Relaxed structures: GaAl2Te3

In GaAl2Te3, every Te atom was replaced by S or Se. Each began in the structure of GaAl2Te3, and the atoms and the lattice relaxed within its symmetry.

GaAl2Te3 (C2/m), relaxed in HSE06+D3 (VASP):
{"group": "C2/m", "cell": {"a": 18.099, "b": 4.076, "c": 10.678, "beta": 106.13}, "sites": [["Al", "4i", 0.0654, 0.5, 0.0849], ["Al", "4i", 0.1371, 0, 0.4226], ["Ga", "4i", 0.2401, 0, 0.3107], ["Te", "4i", 0.0444, 0.5, 0.3261], ["Te", "4i", 0.1554, 0, 0.0598], ["Te", "4i", 0.1619, 0, 0.677]]}

GaAl2Te3 (C2/m), relaxed in rev-vdW-DF2 (VASP):
{"group": "C2/m", "cell": {"a": 17.677, "b": 4.115, "c": 10.57, "beta": 104.01}, "sites": [["Al", "4i", 0.0659, 0.5, 0.0834], ["Al", "4i", 0.1347, 0, 0.4252], ["Ga", "4i", 0.2415, 0, 0.3096], ["Te", "4i", 0.0406, 0.5, 0.3289], ["Te", "4i", 0.1575, 0, 0.6825], ["Te", "4i", 0.1594, 0, 0.0559]]}

GaAl2S3 (C2/m), relaxed in rev-vdW-DF2 (VASP):
{"group": "C2/m", "cell": {"a": 16.094, "b": 3.585, "c": 9.371, "beta": 102.83}, "sites": [["Al", "4i", 0.0727, 0.5, 0.0916], ["Al", "4i", 0.1326, 0, 0.4371], ["Ga", "4i", 0.2485, 0.5, 0.69], ["S", "4i", 0.0498, 0.5, 0.3353], ["S", "4i", 0.1513, 0, 0.6863], ["S", "4i", 0.161, 0, 0.0692]]}

GaAl2S3 (C2/m), relaxed in r2SCAN+D3(BJ) (VASP):
{"group": "C2/m", "cell": {"a": 16.145, "b": 3.564, "c": 9.39, "beta": 103.74}, "sites": [["Al", "4i", 0.0726, 0.5, 0.0926], ["Al", "4i", 0.1334, 0, 0.4358], ["Ga", "4i", 0.2494, 0.5, 0.6892], ["S", "4i", 0.0512, 0.5, 0.3338], ["S", "4i", 0.1536, 0, 0.6832], ["S", "4i", 0.1596, 0, 0.0716]]}

GaAl2Se3 (C2/m), relaxed in rev-vdW-DF2 (VASP):
{"group": "C2/m", "cell": {"a": 16.731, "b": 3.776, "c": 9.83, "beta": 103.71}, "sites": [["Al", "4i", 0.0702, 0.5, 0.0886], ["Al", "4i", 0.1339, 0, 0.4329], ["Ga", "4i", 0.2477, 0, 0.3112], ["Se", "4i", 0.0454, 0.5, 0.3324], ["Se", "4i", 0.1531, 0, 0.6855], ["Se", "4i", 0.1608, 0, 0.0628]]}

GaAl2Se3 (C2/m), relaxed in r2SCAN+D3(BJ) (VASP):
{"group": "C2/m", "cell": {"a": 16.792, "b": 3.747, "c": 9.847, "beta": 104.73}, "sites": [["Al", "4i", 0.0701, 0.5, 0.0895], ["Al", "4i", 0.1348, 0, 0.4314], ["Ga", "4i", 0.2469, 0, 0.312], ["Se", "4i", 0.0473, 0.5, 0.3306], ["Se", "4i", 0.1556, 0, 0.6819], ["Se", "4i", 0.1592, 0, 0.0656]]}

GaAl2Se3 (C2/m), held on the lattice of GaAl2Te3, relaxed in HSE06+D3 (VASP):
{"group": "C2/m", "cell": {"a": 18.041, "b": 4.074, "c": 10.653, "beta": 105.94}, "sites": [["Al", "4i", 0.0668, 0.5, 0.0984], ["Al", "4i", 0.138, 0, 0.4305], ["Ga", "4i", 0.2397, 0, 0.3167], ["Se", "4i", 0.0607, 0.5, 0.3359], ["Se", "4i", 0.1472, 0, 0.0862], ["Se", "4i", 0.1712, 0, 0.668]]}

GaAl2Se3 (C2/m), held on the lattice of GaAl2Te3, relaxed in rev-vdW-DF2 (VASP):
{"group": "C2/m", "cell": {"a": 17.677, "b": 4.115, "c": 10.57, "beta": 104.01}, "sites": [["Al", "4i", 0.0673, 0.5, 0.0969], ["Al", "4i", 0.1352, 0, 0.4327], ["Ga", "4i", 0.2409, 0, 0.3157], ["Se", "4i", 0.0569, 0.5, 0.3384], ["Se", "4i", 0.1504, 0, 0.0821], ["Se", "4i", 0.1668, 0, 0.6723]]}

GaAl2Se3 (C2/m), held on the lattice of GaAl2Te3, relaxed in r2SCAN+D3(BJ) (VASP):
{"group": "C2/m", "cell": {"a": 17.842, "b": 4.085, "c": 10.618, "beta": 105.33}, "sites": [["Al", "4i", 0.0671, 0.5, 0.0981], ["Al", "4i", 0.1371, 0, 0.4313], ["Ga", "4i", 0.2402, 0, 0.317], ["Se", "4i", 0.0601, 0.5, 0.3369], ["Se", "4i", 0.1484, 0, 0.0859], ["Se", "4i", 0.1699, 0, 0.6689]]}
